Relaxed structures: Hg3Zn2Te5

One point defect at a time was put into Hg3Zn2Te5: Zn vacancy (site 1 of 2); Te vacancy (site 1 of 5); Hg vacancy (site 1 of 3). The perfect cell has 30 atoms. Its lattice was held, and the atoms relaxed.

Hg3Zn2Te5 (Cm), relaxed in r2SCAN:
{"group": "Cm", "cell": {"a": 7.817, "b": 4.513, "c": 18.683, "beta": 98.02}, "sites": [["Hg", "2a", 0.0004, 0, 0.002], ["Hg", "2a", 0.2018, 0, 0.6067], ["Hg", "2a", 0.299, 0.5, 0.3968], ["Te", "2a", 0.0518, 0, 0.1546], ["Te", "2a", 0.1479, 0.5, 0.9443], ["Te", "2a", 0.2535, 0, 0.7595], ["Te", "2a", 0.3491, 0.5, 0.5488], ["Te", "2a", 0.4466, 0, 0.3394], ["Zn", "2a", 0.1008, 0.5, 0.8014], ["Zn", "2a", 0.3991, 0, 0.1965]]}

Hg3Zn2Te5 (Cm), relaxed in PBEsol:
{"group": "Cm", "cell": {"a": 7.754, "b": 4.477, "c": 18.497, "beta": 98.03}, "sites": [["Hg", "2a", 0.0004, 0, 0.0019], ["Hg", "2a", 0.2019, 0, 0.6067], ["Hg", "2a", 0.299, 0.5, 0.3967], ["Te", "2a", 0.0518, 0, 0.1547], ["Te", "2a", 0.148, 0.5, 0.9446], ["Te", "2a", 0.2535, 0, 0.7597], ["Te", "2a", 0.3492, 0.5, 0.5489], ["Te", "2a", 0.4466, 0, 0.3396], ["Zn", "2a", 0.1007, 0.5, 0.8013], ["Zn", "2a", 0.3989, 0, 0.1961]]}

A neutral Zn vacancy (site 1 of 2) in Hg3Zn2Te5 (Cm), 30-atom cell, relaxed in r2SCAN:
29
Lattice="0 -7.8165 0 -6.7693 -3.9083 0 2.2564 -1.3028 -18.4999" pbc="T T T"
Hg -2.296 -9.096 -18.318
Hg 0.002 -5.259 -18.317
Hg -4.47 -5.189 -18.317
Te -2.263 -9.115 -15.556
Te -4.498 -5.21 -15.555
Te 0.006 -5.224 -15.555
Zn -4.507 -10.427 -14.959
Zn -2.249 -6.516 -14.959
Te -0.001 -2.605 -12.516
Te -4.512 -10.422 -12.218
Te -2.256 -6.515 -12.218
Hg 0.001 -7.945 -11.25
Hg -4.626 -7.751 -11.25
Hg -2.145 -3.845 -11.25
Te -4.526 -7.809 -8.391
Te -0.005 -7.818 -8.39
Te -2.257 -3.903 -8.39
Hg -2.263 -9.115 -7.297
Hg -4.518 -5.207 -7.289
Hg -0.006 -5.209 -7.289
Te -2.258 -9.118 -4.456
Te -4.51 -5.21 -4.447
Te 0 -5.214 -4.447
Zn -4.511 -10.422 -3.634
Zn -2.256 -6.515 -3.634
Zn -0.001 -2.605 -3.639
Te -4.485 -10.408 -0.987
Te -2.254 -6.545 -0.987
Te -0.025 -2.591 -0.991

A neutral Zn vacancy (site 1 of 2) in Hg3Zn2Te5 (Cm), 30-atom cell, relaxed in PBEsol:
29
Lattice="0 -7.7538 0 -6.715 -3.8769 0 2.2383 -1.2923 -18.3157" pbc="T T T"
Hg -2.269 -9.028 -18.125
Hg -4.445 -5.154 -18.124
Hg 0.003 -5.204 -18.124
Te -2.218 -9.058 -15.371
Te -4.491 -5.184 -15.37
Te 0.005 -5.149 -15.37
Zn -4.472 -10.343 -14.806
Zn -2.232 -6.463 -14.806
Te -0.001 -2.584 -12.477
Te -4.477 -10.338 -12.094
Te -2.239 -6.462 -12.094
Hg 0 -7.898 -11.156
Hg -4.604 -7.68 -11.155
Hg -2.113 -3.804 -11.156
Te -0.005 -7.764 -8.321
Te -4.494 -7.744 -8.321
Te -2.232 -3.868 -8.321
Hg -2.25 -9.039 -7.23
Hg -4.474 -5.162 -7.228
Hg -0.005 -5.175 -7.228
Te -2.241 -9.044 -4.408
Te -4.472 -5.167 -4.405
Te 0.001 -5.174 -4.405
Zn -4.476 -10.339 -3.592
Zn -2.238 -6.462 -3.592
Zn 0.001 -2.585 -3.601
Te -4.455 -10.328 -0.956
Te -2.237 -6.485 -0.956
Te -0.019 -2.573 -0.962

A neutral Te vacancy (site 1 of 5) in Hg3Zn2Te5 (Cm), 30-atom cell, relaxed in r2SCAN:
29
Lattice="0 -7.8165 0 -6.7693 -3.9083 0 2.2564 -1.3028 -18.4999" pbc="T T T"
Hg -3.749 -5.652 -16.657
Te -2.282 -9.156 -15.895
Te 0.019 -5.171 -15.895
Zn -1.891 -6.725 -14.924
Zn -4.527 -9.628 -14.67
Zn -0.694 -2.99 -14.67
Te -2.404 -6.428 -12.369
Te -4.569 -10.514 -12.257
Te 0.052 -2.511 -12.257
Hg -4.532 -7.94 -11.165
Hg -2.159 -3.83 -11.165
Hg -0.248 -7.674 -11.132
Te -4.532 -7.811 -8.39
Te -0.018 -7.806 -8.365
Te -2.271 -3.894 -8.39
Hg -4.505 -5.216 -7.265
Hg -2.282 -9.107 -7.246
Hg -0.023 -5.194 -7.246
Te -2.293 -9.133 -4.458
Te -4.487 -5.226 -4.474
Te -0.006 -5.173 -4.458
Zn -4.565 -10.45 -3.626
Zn -2.213 -6.539 -3.592
Zn -0.001 -2.546 -3.626
Te -4.773 -10.571 -1.007
Te -1.976 -6.676 -0.98
Te -0.001 -2.306 -1.007
Hg -4.503 -7.808 -0.775
Hg -2.259 -3.922 -0.775

A neutral Te vacancy (site 1 of 5) in Hg3Zn2Te5 (Cm), 30-atom cell, relaxed in PBEsol:
29
Lattice="0 -7.7538 0 -6.715 -3.8769 0 2.2383 -1.2923 -18.3157" pbc="T T T"
Hg -3.568 -5.694 -16.776
Te -2.25 -9.09 -15.753
Te 0.032 -5.137 -15.753
Zn -1.982 -6.61 -14.861
Zn -4.476 -9.561 -14.528
Zn -0.673 -2.974 -14.528
Te -2.399 -6.369 -12.278
Te -4.54 -10.405 -12.112
Te 0.027 -2.497 -12.112
Hg -4.494 -7.833 -11.053
Hg -0.247 -7.611 -11.06
Hg -2.179 -3.822 -11.053
Te -4.502 -7.743 -8.289
Te -0.032 -7.735 -8.29
Te -2.26 -3.86 -8.289
Hg -2.265 -9.029 -7.173
Hg -4.489 -5.162 -7.199
Hg -0.028 -5.154 -7.173
Te -2.275 -9.057 -4.394
Te -4.454 -5.182 -4.416
Te -0.009 -5.132 -4.394
Zn -4.523 -10.366 -3.589
Zn 0.001 -2.531 -3.589
Zn -2.207 -6.479 -3.534
Te -4.738 -10.485 -0.971
Te -0.004 -2.285 -0.971
Te -1.925 -6.642 -0.935
Hg -4.451 -7.735 -0.643
Hg -2.242 -3.909 -0.643

A neutral Hg vacancy (site 1 of 3) in Hg3Zn2Te5 (Cm), 30-atom cell, relaxed in r2SCAN:
29
Lattice="0 -7.8165 0 -6.7693 -3.9083 0 2.2564 -1.3028 -18.4999" pbc="T T T"
Te -4.511 -5.212 -15.782
Te -2.257 -9.12 -15.716
Te 0 -5.21 -15.716
Zn -4.514 -10.475 -14.985
Zn -2.301 -6.488 -14.984
Zn 0.046 -2.578 -14.985
Te -4.519 -10.427 -12.26
Te -2.252 -6.516 -12.259
Te 0.001 -2.598 -12.26
Hg -4.513 -7.818 -11.192
Hg -0.001 -7.816 -11.154
Hg -2.255 -3.907 -11.192
Te -4.515 -7.817 -8.347
Te -0.003 -7.815 -8.317
Te -2.257 -3.906 -8.347
Hg -2.269 -9.125 -7.202
Hg -4.502 -5.217 -7.208
Hg -0.001 -5.197 -7.202
Te -2.263 -9.125 -4.381
Te -4.502 -5.217 -4.384
Te 0.002 -5.202 -4.381
Zn -4.507 -10.422 -3.519
Zn -2.259 -6.512 -3.518
Zn 0.003 -2.61 -3.519
Te -4.752 -10.56 -0.901
Te -2.02 -6.651 -0.9
Te 0 -2.329 -0.901
Hg -4.514 -7.818 -0.199
Hg -2.256 -3.907 -0.199

A neutral Hg vacancy (site 1 of 3) in Hg3Zn2Te5 (Cm), 30-atom cell, relaxed in PBEsol:
29
Lattice="0 -7.7538 0 -6.715 -3.8769 0 2.2383 -1.2923 -18.3157" pbc="T T T"
Te -4.476 -5.17 -15.691
Te -2.24 -9.046 -15.564
Te -0.001 -5.168 -15.564
Zn -4.479 -10.4 -14.847
Zn -2.291 -6.431 -14.846
Zn 0.052 -2.552 -14.847
Te -4.482 -10.344 -12.146
Te -2.236 -6.463 -12.145
Te 0.002 -2.577 -12.146
Hg -4.477 -7.756 -11.083
Hg -2.237 -3.875 -11.083
Hg -0.002 -7.753 -11.048
Te -4.479 -7.755 -8.262
Te -2.238 -3.875 -8.262
Te -0.003 -7.752 -8.233
Hg -2.25 -9.052 -7.13
Hg -4.466 -5.175 -7.137
Hg -0.001 -5.156 -7.13
Te -2.245 -9.053 -4.328
Te -4.464 -5.177 -4.331
Te 0.003 -5.16 -4.328
Zn -4.473 -10.341 -3.474
Zn -2.237 -6.462 -3.473
Zn 0.004 -2.587 -3.474
Te -4.744 -10.492 -0.868
Te -1.973 -6.615 -0.867
Te 0 -2.276 -0.868
Hg -4.477 -7.754 -0.19
Hg -2.238 -3.876 -0.19
